Relaxed structures: LaRh2Zn3

In LaRh2Zn3, every Rh atom was replaced by Cu, Ru or Au. Each began in the structure of LaRh2Zn3, and the atoms and the lattice relaxed within its symmetry.

LaRh2Zn3 (P6/mmm), relaxed in SOGGA (VASP):
{"group": "P6/mmm", "cell": {"a": 5.325, "c": 4.118}, "sites": [["La", "1a", 0, 0, 0], ["Rh", "2c", "1/3", "2/3", 0], ["Zn", "3g", 0, 0.5, 0.5]]}

LaRh2Zn3 (P6/mmm), relaxed in r2SCAN+SOC (our DFT code):
{"group": "P6/mmm", "cell": {"a": 5.42, "c": 4.112}, "sites": [["La", "1a", 0, 0, 0], ["Rh", "2c", "1/3", "2/3", 0], ["Zn", "3g", 0, 0.5, 0.5]]}

LaCu2Zn3 (P6/mmm), relaxed in PBEsol (our DFT code):
{"group": "P6/mmm", "cell": {"a": 5.21, "c": 4.185}, "sites": [["Cu", "2c", "1/3", "2/3", 0], ["La", "1a", 0, 0, 0], ["Zn", "3g", 0, 0.5, 0.5]]}

LaCu2Zn3 (P6/mmm), relaxed in SOGGA (VASP):
{"group": "P6/mmm", "cell": {"a": 5.186, "c": 4.184}, "sites": [["Cu", "2c", "1/3", "2/3", 0], ["La", "1a", 0, 0, 0], ["Zn", "3g", 0, 0.5, 0.5]]}

LaCu2Zn3 (P6/mmm), relaxed in r2SCAN+SOC (our DFT code):
{"group": "P6/mmm", "cell": {"a": 5.262, "c": 4.211}, "sites": [["Cu", "2c", "1/3", "2/3", 0], ["La", "1a", 0, 0, 0], ["Zn", "3g", 0, 0.5, 0.5]]}

LaRu2Zn3 (P6/mmm), unstable to distortion according to a learned potential, relaxed in PBEsol (our DFT code):
{"group": "P6/mmm", "cell": {"a": 5.202, "c": 4.265}, "sites": [["La", "1a", 0, 0, 0], ["Ru", "2c", "1/3", "2/3", 0], ["Zn", "3g", 0, 0.5, 0.5]]}

LaRu2Zn3 (P6/mmm), unstable to distortion according to a learned potential, relaxed in SOGGA (VASP):
{"group": "P6/mmm", "cell": {"a": 5.175, "c": 4.267}, "sites": [["La", "1a", 0, 0, 0], ["Ru", "2c", "1/3", "2/3", 0], ["Zn", "3g", 0, 0.5, 0.5]]}

LaRu2Zn3 (P6/mmm), unstable to distortion according to a learned potential, relaxed in r2SCAN+SOC (our DFT code):
{"group": "P6/mmm", "cell": {"a": 5.279, "c": 4.259}, "sites": [["La", "1a", 0, 0, 0], ["Ru", "2c", "1/3", "2/3", 0], ["Zn", "3g", 0, 0.5, 0.5]]}

LaAu2Zn3 (P6/mmm), relaxed in PBEsol (our DFT code):
{"group": "P6/mmm", "cell": {"a": 5.428, "c": 4.388}, "sites": [["Au", "2c", "1/3", "2/3", 0], ["La", "1a", 0, 0, 0], ["Zn", "3g", 0, 0.5, 0.5]]}

LaAu2Zn3 (P6/mmm), relaxed in SOGGA (VASP):
{"group": "P6/mmm", "cell": {"a": 5.399, "c": 4.378}, "sites": [["Au", "2c", "1/3", "2/3", 0], ["La", "1a", 0, 0, 0], ["Zn", "3g", 0, 0.5, 0.5]]}

LaAu2Zn3 (P6/mmm), relaxed in r2SCAN+SOC (our DFT code):
{"group": "P6/mmm", "cell": {"a": 5.478, "c": 4.405}, "sites": [["Au", "2c", "1/3", "2/3", 0], ["La", "1a", 0, 0, 0], ["Zn", "3g", 0, 0.5, 0.5]]}

LaAu2Zn3 (P6/mmm), held on the lattice of LaRh2Zn3, relaxed in r2SCAN (our DFT code):
{"group": "P6/mmm", "cell": {"a": 5.421, "c": 4.11}, "sites": [["Au", "2c", "1/3", "2/3", 0], ["La", "1a", 0, 0, 0], ["Zn", "3g", 0, 0.5, 0.5]]}

LaAu2Zn3 (P6/mmm), held on the lattice of LaRh2Zn3, relaxed in PBEsol (our DFT code):
{"group": "P6/mmm", "cell": {"a": 5.356, "c": 4.109}, "sites": [["Au", "2c", "1/3", "2/3", 0], ["La", "1a", 0, 0, 0], ["Zn", "3g", 0, 0.5, 0.5]]}

LaAu2Zn3 (P6/mmm), held on the lattice of LaRh2Zn3, relaxed in SOGGA (VASP):
{"group": "P6/mmm", "cell": {"a": 5.325, "c": 4.118}, "sites": [["Au", "2c", "1/3", "2/3", 0], ["La", "1a", 0, 0, 0], ["Zn", "3g", 0, 0.5, 0.5]]}

LaAu2Zn3 (P6/mmm), held on the lattice of LaRh2Zn3, relaxed in r2SCAN+SOC (our DFT code):
{"group": "P6/mmm", "cell": {"a": 5.42, "c": 4.112}, "sites": [["Au", "2c", "1/3", "2/3", 0], ["La", "1a", 0, 0, 0], ["Zn", "3g", 0, 0.5, 0.5]]}
